Computed properties of LaAg3Si2 (Cmmm)

LaAg3Si2 was built from LaAg3Al2 (Cmmm) by replacing Al by Si.

Our DFT code relaxed the cell in r2SCAN, with our DFT code's soft PAW datasets, plane waves to 500 eV, Gaussian smearing of 0.1 eV. A copy was also relaxed with the hybrid HSE06 (our DFT code).

Computing times, on virtual CPUs of a shared Intel Xeon server
Method | k-points | One run
r2SCAN (our DFT code) | 8×8×8 | 95 s on 1 CPU
LAK (VASP) | 8×8×8 | not given
HSE06 (our DFT code) | 7×7×7 | 47 s on 6 CPUs
HISS+SOC (our DFT code) | 7×7×7 | 2.6 min on 16 CPUs
One run is the wall time to compute the 6-atom cell from scratch, at fixed geometry with those k-points, plus any analysis of its bands, orbitals and charges, which differs between methods.

The plasma energy is the unscreened one, from the bands' slopes on the Fermi surface, which was sampled on a fine grid of its own, and not on the k-mesh. It is not the plasmon's energy, which is shifted by transitions between bands. Among metals that have been measured, Drude fits to optical data mostly come within 10% of such values for simple and noble metals. They are up to about 40% lower for transition metals and their compounds, and lower still for strongly correlated ones. The mean over directions is a root mean square. The resistivity is only the part that phonons cause in a perfect, ordered crystal, by the Boltzmann equation with harmonic phonons and no thermal expansion. In tests, half of 74 compounds measured 1.1 to 2 times r2SCAN's value, or 1.2 to 2.1 times PBEsol's, in part from their defects. A quarter measured more, carbides often several times as much, and a few about a third less than was computed. The mean over directions is the inverse of the mean conductivity, and is near a polycrystal's value. HSE06 tends to make a metal's bands too wide and its moments too large, so a GGA is often nearer to measurement.

Property | r2SCAN | HSE06
Formation energy (eV/atom) | −0.171 | −0.176
Volume per atom (Å³) | 19.38 | 19.54
Resistivity from phonons at 300 K (mean over directions), in μΩ cm | 32.5 | n/a
Drude plasma energy (mean over directions), in eV | 5.45 | n/a

It has no band gap in r2SCAN. It has none in HSE06 or HISS+SOC either.

At 0 K, r2SCAN finds no imaginary vibration in a supercell of 72 atoms, though the machine-learned potential PET-MAD-S 1.6 finds it unstable, with imaginary vibration at the zone centre (down to 137i cm⁻¹).

data_LaAg3Si2
_symmetry_space_group_name_H-M 'Cmmm'
_symmetry_Int_Tables_number 65
_cell_length_a 5.486
_cell_length_b 9.656
_cell_length_c 4.39
_cell_angle_alpha 90
_cell_angle_beta 90
_cell_angle_gamma 90
loop_
_atom_site_label
_atom_site_fract_x
_atom_site_fract_y
_atom_site_fract_z
Si1 0.25 0.25 0.5
Ag1 0 0.5 0.5
Ag2 0 0.3246 0
La1 0 0 0